Relaxed structures: Ga4PSb3

In Ga4PSb3, a fraction x of the Ga atoms was replaced by In. Every composition used one cell of 8 atoms with 4 of these sites, and the atoms and the lattice relaxed.

Ga4PSb3 (Amm2), relaxed in vdW-DF-cx (SIESTA):
{"group": "Amm2", "cell": {"a": 4.26, "b": 8.52, "c": 12.051}, "sites": [["Ga", "2b", 0.5, 0, 0.4875], ["Ga", "2b", 0.5, 0, 0.9998], ["Ga", "4d", 0, 0.2338, 0.2567], ["P", "2a", 0, 0, 0.3754], ["Sb", "2a", 0, 0, 0.8733], ["Sb", "4e", 0.5, 0.25, 0.6253]]}

InGa3PSb3 (Pm), relaxed in vdW-DF-cx (SIESTA):
{"group": "Pm", "cell": {"a": 7.5, "b": 4.321, "c": 7.531, "beta": 109.45}, "sites": [["Ga", "1a", 0.0217, 0, 0.5091], ["Ga", "1b", 0.4879, 0.5, 0.5124], ["Ga", "1b", 0.9996, 0.5, 0.9996], ["In", "1a", 0.491, 0, 0.9752], ["P", "1a", 0.3698, 0, 0.6103], ["Sb", "1a", 0.8854, 0, 0.1319], ["Sb", "1b", 0.3685, 0.5, 0.1355], ["Sb", "1b", 0.8762, 0.5, 0.626]]}

In2Ga2PSb3 (Amm2), relaxed in vdW-DF-cx (SIESTA):
{"group": "Amm2", "cell": {"a": 4.402, "b": 8.759, "c": 12.514}, "sites": [["Ga", "4d", 0, 0.2334, 0.2561], ["In", "2b", 0.5, 0, 0.4876], ["In", "2b", 0.5, 0, 0.9994], ["P", "2a", 0, 0, 0.3676], ["Sb", "2a", 0, 0, 0.8648], ["Sb", "4e", 0.5, 0.2496, 0.6342]]}

In3GaPSb3 (Amm2), relaxed in vdW-DF-cx (SIESTA):
{"group": "Amm2", "cell": {"a": 4.463, "b": 8.982, "c": 12.663}, "sites": [["Ga", "2b", 0.5, 0, 0.4869], ["In", "2b", 0.5, 0, 0.0023], ["In", "4d", 0, 0.233, 0.2567], ["P", "2a", 0, 0, 0.3836], ["Sb", "2a", 0, 0, 0.8723], ["Sb", "4e", 0.5, 0.2391, 0.6208]]}

In4PSb3 (Amm2), relaxed in PBEsol (VASP):
{"group": "Amm2", "cell": {"a": 4.494, "b": 9.003, "c": 12.732}, "sites": [["In", "2b", 0.5, 0, 0.0003], ["In", "2b", 0.5, 0, 0.4875], ["In", "4d", 0, 0.2344, 0.2565], ["P", "2a", 0, 0, 0.3758], ["Sb", "2a", 0, 0, 0.8729], ["Sb", "4e", 0.5, 0.2487, 0.6252]]}

In4PSb3 (Amm2), relaxed in vdW-DF-cx (SIESTA):
{"group": "Amm2", "cell": {"a": 4.539, "b": 9.087, "c": 12.849}, "sites": [["In", "2b", 0.5, 0, 0.0002], ["In", "2b", 0.5, 0, 0.488], ["In", "4d", 0, 0.2347, 0.2562], ["P", "2a", 0, 0, 0.376], ["Sb", "2a", 0, 0, 0.8729], ["Sb", "4e", 0.5, 0.2486, 0.6253]]}
